Relaxed structures: Pd7Ga3

Biaxial strain was applied to Pd7Ga3 in the (001) plane. Positive strain is tensile. The atoms and the rest of the lattice relaxed, so that the only stress is the imposed one.

Pd7Ga3 (C2/m), -1% biaxial strain in the (001) plane, relaxed in r2SCAN:
{"group": "C2/m", "cell": {"a": 13.486, "b": 4.027, "c": 5.533, "beta": 104.61}, "sites": [["Ga", "2a", 0, 0, 0], ["Ga", "4i", 0.1907, 0, 0.6661], ["Pd", "2c", 0, 0, 0.5], ["Pd", "4i", 0.0817, 0.5, 0.8551], ["Pd", "4i", 0.1268, 0.5, 0.387], ["Pd", "4i", 0.2056, 0, 0.1365]]}

Pd7Ga3 (C2/m), -1% biaxial strain in the (001) plane, relaxed in PBE:
{"group": "C2/m", "cell": {"a": 13.626, "b": 4.068, "c": 5.581, "beta": 104.64}, "sites": [["Ga", "2a", 0, 0, 0], ["Ga", "4i", 0.1908, 0, 0.6646], ["Pd", "2c", 0, 0, 0.5], ["Pd", "4i", 0.0823, 0.5, 0.8545], ["Pd", "4i", 0.1258, 0.5, 0.3849], ["Pd", "4i", 0.2057, 0, 0.1369]]}

Pd7Ga3 (C2/m), -2% biaxial strain in the (001) plane, relaxed in r2SCAN:
{"group": "C2/m", "cell": {"a": 13.35, "b": 3.986, "c": 5.599, "beta": 104.17}, "sites": [["Ga", "2a", 0, 0, 0], ["Ga", "4i", 0.1903, 0, 0.6689], ["Pd", "2c", 0, 0, 0.5], ["Pd", "4i", 0.0816, 0.5, 0.8529], ["Pd", "4i", 0.1273, 0.5, 0.3872], ["Pd", "4i", 0.2049, 0, 0.1347]]}

Pd7Ga3 (C2/m), -2% biaxial strain in the (001) plane, relaxed in PBE:
{"group": "C2/m", "cell": {"a": 13.488, "b": 4.027, "c": 5.643, "beta": 104.18}, "sites": [["Ga", "2a", 0, 0, 0], ["Ga", "4i", 0.1905, 0, 0.6669], ["Pd", "2c", 0, 0, 0.5], ["Pd", "4i", 0.0823, 0.5, 0.8525], ["Pd", "4i", 0.1262, 0.5, 0.3848], ["Pd", "4i", 0.205, 0, 0.1351]]}

Pd7Ga3 (C2/m), -3% biaxial strain in the (001) plane, relaxed in r2SCAN:
{"group": "C2/m", "cell": {"a": 13.213, "b": 3.946, "c": 5.677, "beta": 103.74}, "sites": [["Ga", "2a", 0, 0, 0], ["Ga", "4i", 0.19, 0, 0.6722], ["Pd", "2c", 0, 0, 0.5], ["Pd", "4i", 0.081, 0.5, 0.8502], ["Pd", "4i", 0.1283, 0.5, 0.3885], ["Pd", "4i", 0.2041, 0, 0.1323]]}

Pd7Ga3 (C2/m), -3% biaxial strain in the (001) plane, relaxed in PBE:
{"group": "C2/m", "cell": {"a": 13.35, "b": 3.985, "c": 5.716, "beta": 103.74}, "sites": [["Ga", "2a", 0, 0, 0], ["Ga", "4i", 0.1902, 0, 0.6696], ["Pd", "2c", 0, 0, 0.5], ["Pd", "4i", 0.0819, 0.5, 0.85], ["Pd", "4i", 0.127, 0.5, 0.3856], ["Pd", "4i", 0.2042, 0, 0.1326]]}

Pd7Ga3 (C2/m), -3% biaxial strain in the (001) plane, other dimensions held, relaxed in r2SCAN:
{"group": "C2/m", "cell": {"a": 13.213, "b": 3.946, "c": 5.467, "beta": 104.64}, "sites": [["Ga", "2a", 0, 0, 0], ["Ga", "4i", 0.191, 0, 0.6641], ["Pd", "2c", 0, 0, 0.5], ["Pd", "4i", 0.083, 0.5, 0.8533], ["Pd", "4i", 0.1253, 0.5, 0.3831], ["Pd", "4i", 0.2051, 0, 0.1363]]}

Pd7Ga3 (C2/m), -3% biaxial strain in the (001) plane, other dimensions held, relaxed in PBE:
{"group": "C2/m", "cell": {"a": 13.35, "b": 3.985, "c": 5.517, "beta": 104.68}, "sites": [["Ga", "2a", 0, 0, 0], ["Ga", "4i", 0.1911, 0, 0.6629], ["Pd", "2c", 0, 0, 0.5], ["Pd", "4i", 0.0836, 0.5, 0.8528], ["Pd", "4i", 0.1245, 0.5, 0.3813], ["Pd", "4i", 0.2051, 0, 0.1366]]}
